Relaxed structures: Pb2BiTaO6

In Pb2BiTaO6, every Pb atom was replaced by Sr, Sn or Ba. Each began in the structure of Pb2BiTaO6, and the atoms and the lattice relaxed within its symmetry.

Ba2BiTaO6 (Pmm2), held on the lattice of Pb2BiTaO6, relaxed in rVV10:
{"group": "Pmm2", "cell": {"a": 3.975, "b": 8.012, "c": 5.44}, "sites": [["Ba", "2g", 0, 0.2472, 0.8772], ["Bi", "1c", 0.5, 0, 0.4037], ["O", "1a", 0, 0, 0.5797], ["O", "1b", 0, 0.5, 0.3985], ["O", "1c", 0.5, 0, 0.993], ["O", "1d", 0.5, 0.5, 0.0301], ["O", "2h", 0.5, 0.2882, 0.5411], ["Ta", "1d", 0.5, 0.5, 0.378]]}
